Crystal record: Au5Zn4Sn (P4/mmm)

Au5Zn4Sn was derived from Au5Zn4Ge (P4/mmm) by replacing Ge by Sn.

How was it computed?
Our DFT code relaxed the cell in r2SCAN, with our DFT code's soft PAW datasets, plane waves to 500 eV, Gaussian smearing of 0.1 eV. A copy was also relaxed with PBEsol (our DFT code).

Computing times, on virtual CPUs of a shared AMD EPYC server
Method | k-points | One run
r2SCAN (our DFT code) | 10×10×2 | 73 s on 1 CPU
r2SCAN (GPAW) | 10×10×2 | not given
PBEsol (our DFT code) | 10×10×2 | 49 s on 1 CPU
LAK (VASP) | 10×10×2 | not given
HSE06 (our DFT code) | 10×10×2 | 32 s on 8 CPUs
One run is the wall time to compute the 10-atom cell from scratch, at fixed geometry with those k-points, plus any analysis of its bands, orbitals and charges, which differs between methods.

A machine-learned potential finds that this structure, once disturbed, distorts and gains at least 13 meV per atom. The density of states is a broadened average over interpolated bands, and can be 20% or more from the value at the Fermi level itself.

What does the calculation predict?
Formation energy (eV/atom): r2SCAN gives −0.145, PBEsol gives −0.175
Volume per atom (Å³): r2SCAN gives 16.90, PBEsol gives 16.51
Density of states at E_F (states/eV per atom): r2SCAN gives 0.26, PBEsol gives 0.28
Highest phonon at Γ (cm⁻¹): PBEsol gives 161

It has no band gap in r2SCAN. It has none in HSE06 either. With 14×14×3 k-points in place of 10×10×2, r2SCAN gives a density of states at E_F of 0.30 states/eV per atom.

What is known of its stability?
At 0 K, the machine-learned potential PET-OMat-S finds almost no stiffness against one strain.

Where are the atoms?
The crystal is tetragonal (P4/mmm). Its primitive cell in JSON:
{"lattice_angstrom": [[3.187, 0.0, 0.0], [0.0, 3.187, 0.0], [0.0, 0.0, 16.6414]], "species": ["Zn", "Zn", "Zn", "Zn", "Sn", "Au", "Au", "Au", "Au", "Au"], "fractional": [[0.5, 0.5, 0.0918], [0.5, 0.5, 0.9082], [0.5, 0.5, 0.2782], [0.5, 0.5, 0.7218], [0.5, 0.5, 0.5], [0.0, 0.0, 0.0], [0.0, 0.0, 0.1846], [0.0, 0.0, 0.8154], [0.0, 0.0, 0.3681], [0.0, 0.0, 0.6319]]}